Relaxed structures: Mg2V2O7

The amount of As in Mg2V2O7 was varied, by putting it in place of one O atom (site 2 of 7) in cells of 44 and 22 atoms. In each cell the atoms and the lattice relaxed.

Mg2V2O7 (P-1), relaxed in r2SCAN (VASP):
{"group": "P-1", "cell": {"a": 4.941, "b": 5.393, "c": 10.54, "alpha": 101.21, "beta": 102.19, "gamma": 98.6}, "sites": [["Mg", "2i", 0.4264, 0.2127, 0.4171], ["Mg", "2i", 0.4856, 0.2102, 0.9156], ["O", "2i", 0.0986, 0.3722, 0.2899], ["O", "2i", 0.176, 0.2391, 0.7693], ["O", "2i", 0.2076, 0.9221, 0.959], ["O", "2i", 0.237, 0.8832, 0.4594], ["O", "2i", 0.2927, 0.4452, 0.5635], ["O", "2i", 0.31, 0.4239, 0.0687], ["O", "2i", 0.3765, 0.041, 0.2156], ["V", "2i", 0.0369, 0.3509, 0.6416], ["V", "2i", 0.1456, 0.2032, 0.1348]]}

As substituting for O (site 2 of 7) in Mg2V2O7 (P-1), 3.57% As, spin-polarized, relaxed in r2SCAN (VASP):
44
Lattice="4.143 5.2944 0.1229 5.7801 -5.3067 -0.1397 -2.7159 2.1589 -10.1423" pbc="T T T"
O 6.038 2.551 -9.883
O 0.992 2.613 -9.605
O 3.255 4.283 -9.457
O 4.082 -0.909 -9.376
Mg -0.149 0.893 -9.372
Mg 4.81 0.958 -9.201
V 3.411 -2.43 -8.923
V 2.558 2.872 -8.897
O 6.229 0.442 -7.959
O -1.279 1.808 -7.942
O 3.627 1.903 -7.891
O 0.899 0.067 -7.845
O 2.593 -1.997 -7.237
O 1.888 3.457 -7.183
V 1.566 -0.746 -6.596
V 0.849 4.737 -6.589
Mg 4.12 -3.105 -6.142
O 5.188 -1.307 -6.115
Mg 3.071 2.324 -5.954
O 2.532 0.394 -5.712
O 7.477 0.374 -5.553
O 4.491 3.763 -5.377
Mg 4.048 -0.464 -4.78
O -0.217 1.517 -4.553
O 2.897 -2.131 -4.487
O 2.087 3.134 -4.31
Mg 3.086 4.981 -4.052
O 4.426 1.339 -4.008
V 5.478 2.938 -3.729
V 0.605 2.67 -3.606
O 5.382 -1.22 -3.485
O 4.624 4.27 -2.806
O 8.338 0.265 -2.261
As 4.327 0.943 -2.162
O 5.78 1.967 -2.063
O 6.565 -2.948 -2.044
V 5.257 -1.376 -1.562
V 3.769 4.725 -1.179
O 3.882 -2.05 -0.866
Mg 7.297 1.344 -0.868
Mg 2.208 1.571 -0.58
O 3.148 3.293 -0.6
O 1.17 -0.145 -0.396
O 6.152 -0.34 -0.292

As substituting for O (site 2 of 7) in Mg2V2O7 (P-1), 3.57% As, spin-polarized, relaxed in PBEsol (Quantum ESPRESSO):
44
Lattice="4.1426 5.3135 0.1279 5.7803 -5.327 -0.1226 -2.7386 2.1747 -10.1229" pbc="T T T"
O 6.042 2.578 -9.812
O 0.996 2.616 -9.585
O 3.266 4.29 -9.454
Mg -0.175 0.909 -9.358
O 4.068 -0.919 -9.316
Mg 4.813 0.972 -9.175
V 3.372 -2.407 -8.884
V 2.548 2.899 -8.87
O 6.193 0.446 -7.887
O -1.321 1.855 -7.946
O 3.589 1.902 -7.88
O 0.822 0.069 -7.783
O 2.545 -1.985 -7.269
O 1.881 3.504 -7.19
V 1.521 -0.745 -6.563
V 0.83 4.755 -6.557
Mg 4.086 -3.11 -6.096
O 5.176 -1.321 -6.077
Mg 3.028 2.341 -5.932
O 2.489 0.409 -5.702
O 7.458 0.378 -5.52
O 4.462 3.771 -5.348
Mg 4 -0.459 -4.765
O 2.848 -2.138 -4.54
O -0.242 1.518 -4.523
O 2.035 3.178 -4.312
O 4.403 1.341 -3.977
Mg 3.067 4.992 -4.025
V 5.451 2.924 -3.724
V 0.562 2.694 -3.597
O 5.296 -1.241 -3.446
O 4.635 4.23 -2.77
O 8.377 0.272 -2.224
As 4.382 0.922 -2.119
O 5.833 1.96 -2.089
O 6.592 -2.876 -1.987
V 5.322 -1.412 -1.549
V 3.797 4.714 -1.179
O 3.934 -2.042 -0.871
Mg 7.336 1.351 -0.865
Mg 2.232 1.577 -0.584
O 3.16 3.309 -0.549
O 1.18 -0.125 -0.383
O 6.162 -0.348 -0.306

As substituting for O (site 2 of 7) in Mg2V2O7 (P-1), 7.14% As, spin-polarized, relaxed in r2SCAN (VASP):
22
Lattice="4.8473 -0.1323 -0.222 -0.9397 5.4558 0.3653 -2.574 -1.7832 10.9739" pbc="T T T"
O 3.366 0.461 0.728
O 0.778 2.197 0.854
Mg 1.345 4.153 1.244
V -0.065 1.013 1.782
O 0.956 -0.278 2.03
O 2.601 3.428 2.595
O -0.501 1.477 3.492
V 3.244 2.668 3.904
O 1.935 2.065 4.829
Mg 0.727 0.386 4.867
O -0.702 3.906 5.059
O 2.334 -0.457 5.803
O -0.255 1.34 6.344
Mg 0.855 3.061 6.278
V -1.749 0.814 7.123
O 2.194 2.118 7.598
As 1.237 -1.174 8.503
O -1.908 -0.185 8.67
V 1.534 2.383 9.299
O 0.387 1.37 9.981
Mg -0.588 -0.363 10.346
O -2.114 3.107 10.596

As substituting for O (site 2 of 7) in Mg2V2O7 (P-1), 7.14% As, spin-polarized, relaxed in PBEsol (Quantum ESPRESSO):
22
Lattice="4.8593 -0.1165 -0.1733 -0.9205 5.4731 0.3588 -2.484 -1.7838 10.797" pbc="T T T"
O 3.414 0.474 0.732
O 0.789 2.202 0.82
Mg 1.53 4.127 1.084
V -0.02 0.992 1.725
O 0.992 -0.299 1.929
O 2.613 3.403 2.638
O -0.435 1.474 3.436
V 3.315 2.657 3.908
Mg 0.754 0.371 4.771
O 2.052 2.01 4.894
O -0.652 3.902 4.993
O 2.358 -0.466 5.727
O -0.258 1.336 6.245
Mg 0.866 3.07 6.234
V -1.786 0.862 6.928
O 2.121 2.057 7.562
As 1.4 -1.081 8.404
O -1.701 -0.127 8.414
V 1.574 2.431 9.277
Mg -0.436 -0.304 10.198
O 0.423 1.554 10.17
O -1.989 3.183 10.358
